Relaxed structures: LiNbO3

One point defect at a time was put into LiNbO3: Nb-on-Li antisite; Nb interstitial. The perfect cell has 40 atoms. Its lattice was held, and the atoms relaxed.

A neutral Nb interstitial in LiNbO3 (R-3), 40-atom cell, spin-polarized, relaxed in PBEsol (VASP) (doubtful: the result may have an error that comes from the set-up or the analysis):
41
Lattice="0 -5.996 -4.7189 -5.1927 2.998 -4.7189 5.1927 2.998 -4.7189" pbc="T T T"
Nb 0.036 -0.028 -11.99
O -1.609 0.069 -10.699
O 0.908 1.305 -10.682
O 0.652 -1.47 -10.614
Li 0.013 2.917 -9.995
Li 2.663 -1.457 -9.738
Li -2.663 -1.378 -9.735
Nb -0.011 -2.978 -9.374
Li 0.104 0.045 -9.085
O -0.868 1.508 -8.415
O 1.621 2.889 -8.319
O -0.735 4.467 -8.23
O -3.469 -2.861 -8.098
O 1.626 -2.742 -8.133
O -0.974 -1.623 -8.117
O 4.211 -1.627 -8.092
O -3.258 -0.087 -8.111
O 1.902 -0.079 -8.103
Nb 2.527 1.552 -7.347
Nb -2.475 1.622 -7.224
Nb -0.16 2.887 -7.216
Nb -0.04 -3.033 -6.838
Nb -2.613 -1.376 -6.839
Nb 2.629 -1.484 -6.739
O 3.461 2.847 -5.973
O -1.673 -2.867 -5.852
O -1.84 0.112 -5.934
O 3.296 0.077 -5.945
O -4.229 1.563 -5.938
O 1.037 1.73 -5.927
O 0.719 -4.513 -5.783
O 0.952 -1.676 -5.781
O -1.762 2.909 -5.751
Li -0.063 -0.15 -4.938
Li 2.672 1.399 -4.386
Li -2.833 1.528 -4.381
Li 0.052 -2.978 -3.958
O -0.897 -1.302 -3.41
O 1.629 -0.086 -3.361
O -0.538 1.433 -3.446
Nb -0.004 -0.063 -2.027
